Relaxed structures: TaMnRh6

In TaMnRh6, every Rh atom was replaced by Co, Ru or Ir. Each began in the structure of TaMnRh6, and the atoms and the lattice relaxed within its symmetry.

TaMnRu6 (P4/mmm), spin-polarized, relaxed in PBEsol (Quantum ESPRESSO):
{"group": "P4/mmm", "cell": {"a": 5.381, "c": 3.766}, "sites": [["Mn", "1c", 0.5, 0.5, 0], ["Ru", "2f", 0, 0.5, 0], ["Ru", "4k", 0.2633, 0.2633, 0.5], ["Ta", "1a", 0, 0, 0]]}

TaMnIr6 (P4/mmm), spin-polarized, relaxed in PBEsol (Quantum ESPRESSO):
{"group": "P4/mmm", "cell": {"a": 5.433, "c": 3.827}, "sites": [["Ir", "2f", 0, 0.5, 0], ["Ir", "4k", 0.2545, 0.2545, 0.5], ["Mn", "1c", 0.5, 0.5, 0], ["Ta", "1a", 0, 0, 0]]}

TaMnCo6 (P4/mmm), held on the lattice of TaMnRh6, spin-polarized, relaxed in r2SCAN (VASP):
{"group": "P4/mmm", "cell": {"a": 5.439, "c": 3.839}, "sites": [["Co", "2f", 0, 0.5, 0], ["Co", "4k", 0.2496, 0.2496, 0.5], ["Mn", "1c", 0.5, 0.5, 0], ["Ta", "1a", 0, 0, 0]]}

TaMnCo6 (P4/mmm), held on the lattice of TaMnRh6, spin-polarized, relaxed in PBEsol (Quantum ESPRESSO):
{"group": "P4/mmm", "cell": {"a": 5.388, "c": 3.799}, "sites": [["Co", "2f", 0, 0.5, 0], ["Co", "4k", 0.2515, 0.2515, 0.5], ["Mn", "1c", 0.5, 0.5, 0], ["Ta", "1a", 0, 0, 0]]}
